Relaxed structures: NbIrGe

Films of NbIrGe with (001) faces were cut to different thicknesses. Each has the bulk's composition, and bare surfaces. The in-plane lattice was held at the bulk's, and all atoms relaxed.

NbIrGe (Pnma), relaxed in PBE (VASP):
{"group": "Pnma", "cell": {"a": 6.502, "b": 3.923, "c": 7.46}, "sites": [["Ge", "4c", 0.2417, 0.25, 0.8772], ["Ir", "4c", 0.1438, 0.75, 0.0617], ["Nb", "4c", 0.0262, 0.75, 0.6794]]}

The (001) surface of NbIrGe (Pnma), 3.7 Å film, relaxed in PBE (VASP):
6
Lattice="6.5018 0 0 0 3.9227 0 0 0 15.6767" pbc="T T F"
Ge 1.2 0.981 6.473
Nb 3.756 2.942 6.977
Ir 5.389 0.981 7.543
Ir 1.113 2.942 8.133
Nb 2.745 0.981 8.7
Ge 5.301 2.942 9.204

The (001) surface of NbIrGe (Pnma), 7.5 Å film, relaxed in PBE (VASP):
12
Lattice="6.5018 0 0 0 3.9227 0 0 0 19.4069" pbc="T T F"
Ge 1.318 0.981 6.63
Nb 3.545 2.942 6.8
Ir 5.32 0.981 7.267
Ir 1.084 2.942 8.27
Ge 5.157 2.942 8.853
Nb 3.082 0.981 9.016
Nb 6.333 0.981 10.391
Ge 1.906 2.942 10.554
Ir 4.335 2.942 11.137
Ir 2.069 0.981 12.14
Nb 0.294 2.942 12.607
Ge 4.569 0.981 12.777

The (001) surface of NbIrGe (Pnma), 11.2 Å film, relaxed in PBE (VASP):
18
Lattice="6.5018 0 0 0 3.9227 0 0 0 23.1371" pbc="T T F"
Ge 1.253 0.981 6.627
Nb 3.462 2.942 6.778
Ir 5.247 0.981 7.273
Ir 1.059 2.942 8.265
Ge 5.095 2.942 8.827
Nb 3.003 0.981 9.098
Nb 6.359 0.981 10.311
Ge 1.721 2.942 10.627
Ir 4.202 2.942 11.099
Ir 2.3 0.981 12.038
Ge 4.781 0.981 12.51
Nb 0.142 2.942 12.826
Nb 3.499 2.942 14.039
Ge 1.407 0.981 14.31
Ir 5.442 0.981 14.873
Ir 1.255 2.942 15.864
Nb 3.04 0.981 16.359
Ge 5.249 2.942 16.51

The (001) surface of NbIrGe (Pnma), 14.9 Å film, relaxed in PBE (VASP):
24
Lattice="6.5018 0 0 0 3.9227 0 0 0 26.8673" pbc="T T F"
Ge 1.285 0.981 6.628
Nb 3.501 2.942 6.777
Ir 5.275 0.981 7.277
Ir 1.093 2.942 8.26
Ge 5.123 2.942 8.833
Nb 3.033 0.981 9.112
Nb 6.39 0.981 10.279
Ge 1.731 2.942 10.632
Ir 4.217 2.942 11.101
Ir 2.327 0.981 12.027
Ge 4.835 0.981 12.484
Nb 0.201 2.942 12.897
Nb 3.452 2.942 13.971
Ge 1.584 0.981 14.384
Ir 5.578 0.981 14.841
Ir 0.966 2.942 15.766
Ge 4.981 2.942 16.236
Nb 3.139 0.981 16.588
Nb 6.284 0.981 17.755
Ge 1.873 2.942 18.034
Ir 4.344 2.942 18.607
Ir 2.024 0.981 19.591
Nb 0.25 2.942 20.09
Ge 4.536 0.981 20.239
